Relaxed structures: Sn3Se2Te

In Sn3Se2Te, one Te atom in 4 was replaced by As or Br. All runs used one cell of 24 atoms, in which the atoms and the lattice relaxed.

Sn3Se2Te (P-3m1), relaxed in PBE (VASP):
{"group": "P-3m1", "cell": {"a": 4.36, "c": 10.681}, "sites": [["Se", "2d", "1/3", "2/3", 0.1595], ["Sn", "1a", 0, 0, 0], ["Sn", "2d", "1/3", "2/3", 0.6809], ["Te", "1b", 0, 0, 0.5]]}

As substituting for Te in Sn3Se2Te (P-3m1), 1 in 4, relaxed in PBE (VASP):
24
Lattice="8.659 -0.0339 -0.0244 -4.3589 7.4819 0.0244 -0.0298 0.0172 10.7151" pbc="T T T"
Sn 2.197 3.694 0.026
Se -0.052 2.513 1.762
Se 4.199 2.538 1.807
Se 2.096 6.232 1.762
Se -2.242 6.256 1.764
Sn 2.133 1.216 3.427
Sn -0.025 4.977 3.378
Sn 4.31 4.988 3.427
Sn 6.689 1.1 3.578
Te 4.283 0.012 5.375
Te 6.428 3.729 5.375
Te 2.099 3.75 5.382
As -4.369 7.485 5.402
Sn -0.014 2.279 7.087
Sn 2.316 6.316 7.087
Sn -2.243 6.257 7.24
Sn 4.306 2.476 7.271
Se 2.088 1.262 9.035
Se 6.424 1.253 9.015
Se 4.248 5.004 9.035
Se -0.155 5.051 9.025
Sn -2.158 3.774 10.652
Sn -0.049 7.425 10.652
Sn -4.379 7.49 10.708

Br substituting for Te in Sn3Se2Te (P-3m1), 1 in 4, relaxed in PBE (VASP):
{"group": "P-3m1", "cell": {"a": 8.778, "c": 10.652}, "sites": [["Br", "1b", 0, 0, 0.5], ["Se", "2d", "1/3", "2/3", 0.8344], ["Se", "6i", 0.1672, 0.3345, 0.1587], ["Sn", "1a", 0, 0, 0], ["Sn", "2d", "1/3", "2/3", 0.3186], ["Sn", "3e", 0, 0.5, 0], ["Sn", "6i", 0.1691, 0.3382, 0.6849], ["Te", "3f", 0, 0.5, 0.5]]}
